Relaxed structures: Ba2SiO4

In Ba2SiO4, one Si atom in 4 was replaced by Se or Nb. All runs used one cell of 28 atoms, in which the atoms and the lattice relaxed.

Ba2SiO4 (Pnma), relaxed in N12 (VASP):
{"group": "Pnma", "cell": {"a": 7.437, "b": 5.773, "c": 10.218}, "sites": [["Ba", "4c", 0.0063, 0.25, 0.1962], ["Ba", "4c", 0.162, 0.75, 0.4186], ["O", "4c", 0.0088, 0.75, 0.0817], ["O", "4c", 0.1939, 0.25, 0.4297], ["O", "8d", 0.1952, 0.019, 0.6495], ["Si", "4c", 0.2261, 0.75, 0.0792]]}

Se substituting for Si in Ba2SiO4 (Pnma), 1 in 4, relaxed in r2SCAN (VASP):
28
Lattice="-0.1797 -5.9494 0.0323 -7.463 -0.2323 0.0854 0.1159 0.0579 -10.3353" pbc="T T T"
O -0.082 -3.495 -9.979
O -5.06 -1.832 -9.583
Ba -4.818 -4.58 -9.412
Se -1.373 -4.622 -9.391
O -2.488 -0.17 -8.851
O -2.202 -3.42 -8.446
Ba -0.009 -1.504 -8.265
Ba -3.784 -1.583 -7.15
O -6.166 -5.883 -6.803
O -6.027 -3.216 -6.575
O -3.911 -4.7 -5.879
Si -5.536 -4.641 -5.936
Ba -1.35 -4.525 -5.89
O -1.425 -1.599 -5.799
O -6.183 -4.736 -4.413
O -3.721 -1.562 -4.331
Si -2.095 -1.574 -4.288
Ba -6.273 -1.74 -4.223
O -1.59 -2.929 -3.509
O -1.501 -0.233 -3.548
Ba -3.834 -4.602 -3.065
Ba -7.48 -4.745 -2.007
O -5.476 -2.873 -1.72
O -4.937 -0.275 -1.362
Ba -2.425 -1.591 -0.801
Si -5.768 -1.578 -0.749
O -7.338 -1.122 -0.682
O -2.404 -4.559 -0.558

Se substituting for Si in Ba2SiO4 (Pnma), 1 in 4, relaxed in PBEsol (Quantum ESPRESSO):
28
Lattice="-0.1818 -5.9222 0.0329 -7.4291 -0.2349 0.0776 0.105 0.0593 -10.2949" pbc="T T T"
O -0.063 -3.486 -9.933
O -5.031 -1.844 -9.548
Ba -4.809 -4.558 -9.381
Se -1.379 -4.61 -9.354
O -2.485 -0.178 -8.836
O -2.196 -3.4 -8.394
Ba -0.019 -1.499 -8.24
Ba -3.772 -1.57 -7.117
O -6.145 -5.843 -6.823
O -5.994 -3.175 -6.537
O -3.882 -4.693 -5.852
Si -5.512 -4.62 -5.922
Ba -1.331 -4.503 -5.86
O -1.411 -1.575 -5.79
O -6.174 -4.74 -4.399
O -3.724 -1.552 -4.319
Si -2.093 -1.567 -4.276
Ba -6.265 -1.739 -4.213
O -1.588 -2.939 -3.512
O -1.493 -0.232 -3.516
Ba -3.827 -4.587 -3.065
Ba -7.454 -4.732 -1.998
O -5.477 -2.86 -1.745
O -4.919 -0.264 -1.359
Ba -2.434 -1.588 -0.8
Si -5.753 -1.574 -0.747
O -2.404 -4.517 -0.565
O -7.326 -1.104 -0.65

Se substituting for Si in Ba2SiO4 (Pnma), 1 in 4, relaxed in N12 (VASP):
28
Lattice="-0.188 -5.9265 0.0366 -7.3991 -0.2439 0.0833 0.1125 0.0658 -10.2771" pbc="T T T"
O -0.068 -3.474 -9.918
O -5.001 -1.866 -9.562
Ba -4.779 -4.557 -9.372
Se -1.363 -4.595 -9.329
O -2.459 -0.171 -8.814
O -2.161 -3.411 -8.356
Ba 0.015 -1.505 -8.212
Ba -3.731 -1.562 -7.127
O -6.108 -5.856 -6.786
O -5.943 -3.21 -6.541
Si -5.492 -4.635 -5.904
O -3.883 -4.715 -5.805
Ba -1.366 -4.509 -5.826
O -1.399 -1.576 -5.746
O -6.161 -4.731 -4.404
O -3.705 -1.576 -4.349
Si -2.094 -1.574 -4.26
Ba -6.213 -1.752 -4.231
O -1.61 -2.928 -3.492
O -1.532 -0.249 -3.494
Ba -3.838 -4.587 -3.035
Ba -7.446 -4.738 -1.998
O -5.493 -2.838 -1.76
O -4.9 -0.278 -1.346
Si -5.729 -1.577 -0.753
Ba -2.385 -1.566 -0.785
O -7.276 -1.097 -0.633
O -2.4 -4.507 -0.536

Nb substituting for Si in Ba2SiO4 (Pnma), 1 in 4, spin-polarized, relaxed in r2SCAN (VASP):
28
Lattice="0 -5.8694 0 -7.5312 0 -0.1478 -0.2037 0 -10.5971" pbc="T T T"
O -5.533 -1.467 -10.036
Ba -5.312 -4.402 -9.94
Nb -1.819 -4.402 -9.819
O -2.631 -2.823 -9.259
O -2.631 -0.111 -9.259
O -0.2 -4.402 -8.821
Ba -0.176 -1.467 -8.399
Ba -3.941 -1.467 -7.41
O -6.071 -5.767 -6.896
O -6.071 -3.037 -6.896
Si -5.464 -4.402 -6.215
O -3.832 -4.402 -6.237
Ba -1.158 -4.402 -6.112
O -1.574 -1.467 -6.116
O -6.064 -4.402 -4.666
Ba -6.321 -1.467 -4.534
Si -2.103 -1.467 -4.55
O -3.729 -1.467 -4.447
O -1.475 -2.807 -3.842
O -1.475 -0.128 -3.842
Ba -3.762 -4.402 -3.336
Ba -7.553 -4.402 -2.414
O -5.386 -2.814 -1.722
O -5.386 -0.121 -1.722
O -2.392 -4.402 -1.022
Si -5.959 -1.467 -0.971
Ba -2.676 -1.467 -1.013
O -0.062 -1.467 -0.785

Nb substituting for Si in Ba2SiO4 (Pnma), 1 in 4, spin-polarized, relaxed in PBEsol (Quantum ESPRESSO):
28
Lattice="0 -5.8311 0 -7.4938 0 -0.1382 -0.1897 0 -10.5719" pbc="T T T"
O -5.492 -1.458 -9.987
Ba -5.278 -4.373 -9.934
Nb -1.802 -4.373 -9.782
O -2.614 -2.796 -9.24
O -2.614 -0.12 -9.24
O -0.193 -4.373 -8.783
Ba -0.171 -1.458 -8.388
Ba -3.917 -1.458 -7.38
O -6.049 -5.745 -6.867
O -6.049 -3.002 -6.867
Si -5.433 -4.373 -6.19
O -3.795 -4.373 -6.221
Ba -1.136 -4.373 -6.083
O -1.553 -1.458 -6.109
O -6.035 -4.373 -4.635
Ba -6.309 -1.458 -4.535
Si -2.095 -1.458 -4.54
O -3.727 -1.458 -4.443
O -1.463 -2.801 -3.829
O -1.463 -0.114 -3.829
Ba -3.733 -4.373 -3.331
Ba -7.502 -4.373 -2.39
O -5.328 -2.809 -1.704
O -5.328 -0.106 -1.704
O -2.355 -4.373 -1.016
Si -5.918 -1.458 -0.961
Ba -2.661 -1.458 -1.007
O -0.064 -1.458 -0.809

Nb substituting for Si in Ba2SiO4 (Pnma), 1 in 4, spin-polarized, relaxed in N12 (VASP):
28
Lattice="0 -5.8356 0 -7.4571 0 -0.1486 -0.2033 0 -10.57" pbc="T T T"
Ba -5.311 -4.377 -9.964
O -5.509 -1.459 -10.019
Nb -1.817 -4.377 -9.782
O -2.615 -2.809 -9.238
O -2.615 -0.109 -9.238
O -0.216 -4.377 -8.791
Ba -0.163 -1.459 -8.363
Ba -3.892 -1.459 -7.396
O -5.995 -5.733 -6.864
O -5.995 -3.02 -6.864
Si -5.394 -4.377 -6.19
O -3.777 -4.377 -6.195
Ba -1.142 -4.377 -6.071
O -1.554 -1.459 -6.101
O -5.995 -4.377 -4.654
Ba -6.246 -1.459 -4.551
O -3.697 -1.459 -4.458
Si -2.085 -1.459 -4.546
O -1.466 -2.791 -3.845
O -1.466 -0.127 -3.845
Ba -3.729 -4.377 -3.318
Ba -7.482 -4.377 -2.427
O -5.337 -2.797 -1.713
O -5.337 -0.121 -1.713
O -2.331 -4.377 -1.011
Si -5.912 -1.459 -0.977
Ba -2.635 -1.459 -0.975
O -0.074 -1.459 -0.8
